Relaxed structures: Ga3AsSb2

One point defect at a time was put into Ga3AsSb2: Sb vacancy (site 1 of 2); Ga interstitial. The perfect cell has 24 atoms. Its lattice was held, and the atoms relaxed.

A neutral Sb vacancy (site 1 of 2) in Ga3AsSb2 (P3m1), 24-atom cell, relaxed in PBEsol (GPAW):
{"group": "P3m1", "cell": {"a": 8.456, "c": 10.352}, "sites": [["As", "1c", "2/3", "1/3", 0.2605], ["As", "3d", 0.1645, 0.3291, 0.2411], ["Ga", "1a", 0, 0, 0.7544], ["Ga", "1b", "1/3", "2/3", 0.3141], ["Ga", "1c", "2/3", "1/3", 0.0198], ["Ga", "3d", 0.1659, 0.3318, 0.9996], ["Ga", "3d", 0.3269, 0.1634, 0.3254], ["Ga", "3d", 0.5055, 0.011, 0.6537], ["Sb", "1b", "1/3", "2/3", 0.5765], ["Sb", "3d", 0.3036, 0.1518, 0.5855], ["Sb", "3d", 0.5037, 0.0073, 0.9123]]}

A neutral Ga interstitial in Ga3AsSb2 (P3m1), 24-atom cell, relaxed in PBEsol (GPAW):
{"group": "P3m1", "cell": {"a": 8.456, "c": 10.352}, "sites": [["As", "1a", 0, 0, 0.239], ["As", "3d", 0.5018, 0.0037, 0.2519], ["Ga", "1a", 0, 0, 0.0019], ["Ga", "1b", "1/3", "2/3", 0.4113], ["Ga", "1b", "1/3", "2/3", 0.681], ["Ga", "1c", "2/3", "1/3", 0.318], ["Ga", "3d", 0.1605, 0.321, 0.316], ["Ga", "3d", 0.3388, 0.1694, 0.6685], ["Ga", "3d", 0.5014, 0.0027, 0.0148], ["Sb", "1b", "1/3", "2/3", 0.9336], ["Sb", "1c", "2/3", "1/3", 0.5732], ["Sb", "3d", 0.1647, 0.3294, 0.579], ["Sb", "3d", 0.3359, 0.168, 0.9219]]}
